Crystal record: Nb2CuAl3 (R-3m)

Nb2CuAl3 was modelled from Hf2NiAl3 (R-3m) by replacing Hf by Nb, then replacing Ni by Cu.

How was it computed?
The geometry is from r2SCAN (our DFT code, 500 eV cutoff) under symmetry constraints. Single-point runs followed with RPA@r2SCAN (VASP). Values from PBEsol (our DFT code) and the machine-learned potential MACE-MPA-0 follow a separate relaxation.

Computing times, on virtual CPUs of a shared AMD EPYC server
Method | k-points | One run
r2SCAN (our DFT code) | 9×9×9 | 38 s on 1 CPU
PBEsol (our DFT code) | 9×9×9 | 29 s on 1 CPU
r2SCAN (our DFT code, second run) | 9×9×9 | 28 s on 1 CPU
HSE06 (our DFT code) | 9×9×9 | 34 s on 6 CPUs
RPA@r2SCAN (VASP) | n/a | not given
MACE-MPA-0 | n/a | under 1 s on 1 CPU
One run is the wall time to compute the 6-atom cell from scratch, at fixed geometry with those k-points, plus any analysis of its bands, orbitals and charges, which differs between methods. The RPA's time for a cell covers about twenty starts of its program, on the primitive cell and several k-meshes, which count as one run.

The RPA's numerical error is about 5 meV per atom in a crystal with a clear gap and 15 in one without, or at times three times that, so it doesn't resolve smaller differences.

Where are the atoms?
The crystal is trigonal, R-3m (No. 166, hexagonal axes), with a = 5.127 Å, c = 11.921 Å. Its sites are Al 9d (0, 1/2, 1/2); Cu 3a (0, 0, 0); Nb 6c (0, 0, 0.3783).

What does the calculation predict?
Property | Method and value
Formation energy (eV/atom) | r2SCAN gives −0.491, PBEsol gives −0.416, RPA@r2SCAN gives −0.436, MACE-MPA-0 gives −0.390
Volume per atom (Å³) | r2SCAN gives 15.07, PBEsol gives 14.88, MACE-MPA-0 gives 15.35
Bulk modulus (GPa) | r2SCAN gives 162, PBEsol gives 161, MACE-MPA-0 gives 145
Shear modulus (GPa) | r2SCAN gives 125, PBEsol gives 120, MACE-MPA-0 gives 90
Debye temperature from elasticity (K) | r2SCAN gives 604, PBEsol gives 592, MACE-MPA-0 gives 517
Highest TO phonon at Γ (cm⁻¹) | PBEsol gives 541, MACE-MPA-0 gives 507

It has no band gap in r2SCAN.

What is known of its stability?
At 0 K, PBEsol finds no imaginary vibration at the zone centre.